Relaxed structures: CuAl2O4

In CuAl2O4, one Al atom in 8 was replaced by Si or Ge. All runs used one cell of 28 atoms, in which the atoms and the lattice relaxed.

CuAl2O4 (I41/amd), spin-polarized, relaxed in PBEsol:
{"group": "I4_1/amd", "origin": 2, "cell": {"a": 5.713, "c": 8.079}, "sites": [["Al", "8d", 0, 0, 0.5], ["Cu", "4a", 0, 0.25, 0.875], ["O", "16h", 0, 0.0282, 0.2641]]}

Si substituting for Al in CuAl2O4 (I41/amd), 1 in 8, spin-polarized, relaxed in PBEsol:
{"group": "P2/m", "cell": {"a": 5.686, "b": 5.718, "c": 8.06, "beta": 90.72}, "sites": [["Al", "1b", 0, 0.5, 0], ["Al", "1c", 0, 0, 0.5], ["Al", "1e", 0.5, 0.5, 0], ["Al", "4o", 0.2521, 0.251, 0.2503], ["Cu", "2m", 0.2483, 0, 0.8757], ["Cu", "2n", 0.2473, 0.5, 0.6266], ["O", "2m", 0.0327, 0, 0.2674], ["O", "2m", 0.4789, 0, 0.2772], ["O", "2n", 0.0324, 0.5, 0.2391], ["O", "2n", 0.4725, 0.5, 0.237], ["O", "4o", 0.2505, 0.2776, 0.0158], ["O", "4o", 0.264, 0.2133, 0.49], ["Si", "1g", 0.5, 0, 0.5]]}

Si substituting for Al in CuAl2O4 (I41/amd), 1 in 8, spin-polarized, relaxed in r2SCAN:
{"group": "P2/m", "cell": {"a": 5.712, "b": 5.685, "c": 8.07, "beta": 90.93}, "sites": [["Al", "1d", 0.5, 0, 0], ["Al", "1f", 0, 0.5, 0.5], ["Al", "1h", 0.5, 0.5, 0.5], ["Al", "4o", 0.2479, 0.2499, 0.2481], ["Cu", "2m", 0.252, 0, 0.6222], ["Cu", "2n", 0.2495, 0.5, 0.8687], ["O", "2m", 0.0226, 0, 0.2213], ["O", "2m", 0.4655, 0, 0.2304], ["O", "2n", 0.0273, 0.5, 0.2628], ["O", "2n", 0.4642, 0.5, 0.2622], ["O", "4o", 0.2349, 0.2137, 0.0092], ["O", "4o", 0.2485, 0.2765, 0.4831], ["Si", "1a", 0, 0, 0]]}

Ge substituting for Al in CuAl2O4 (I41/amd), 1 in 8, spin-polarized, relaxed in PBEsol:
{"group": "P2/m", "cell": {"a": 5.752, "b": 5.723, "c": 8.11, "beta": 90.3}, "sites": [["Al", "1b", 0, 0.5, 0], ["Al", "1e", 0.5, 0.5, 0], ["Al", "1g", 0.5, 0, 0.5], ["Al", "4o", 0.2526, 0.2517, 0.2474], ["Cu", "2m", 0.2578, 0, 0.8763], ["Cu", "2n", 0.2458, 0.5, 0.6327], ["Ge", "1c", 0, 0, 0.5], ["O", "2m", 0.0266, 0, 0.2654], ["O", "2m", 0.4679, 0, 0.2671], ["O", "2n", 0.033, 0.5, 0.2349], ["O", "2n", 0.4712, 0.5, 0.2363], ["O", "4o", 0.2486, 0.2219, 0.4871], ["O", "4o", 0.2502, 0.2785, 0.0143]]}

Ge substituting for Al in CuAl2O4 (I41/amd), 1 in 8, spin-polarized, relaxed in r2SCAN:
{"group": "P2/m", "cell": {"a": 5.708, "b": 5.676, "c": 8.231, "beta": 90.5}, "sites": [["Al", "1b", 0, 0.5, 0], ["Al", "1e", 0.5, 0.5, 0], ["Al", "1g", 0.5, 0, 0.5], ["Al", "4o", 0.2516, 0.2498, 0.2486], ["Cu", "2m", 0.2614, 0, 0.8803], ["Cu", "2n", 0.247, 0.5, 0.6356], ["Ge", "1c", 0, 0, 0.5], ["O", "2m", 0.0243, 0, 0.2692], ["O", "2m", 0.4692, 0, 0.2702], ["O", "2n", 0.031, 0.5, 0.2303], ["O", "2n", 0.4743, 0.5, 0.2327], ["O", "4o", 0.2483, 0.2233, 0.4841], ["O", "4o", 0.2504, 0.2752, 0.0176]]}
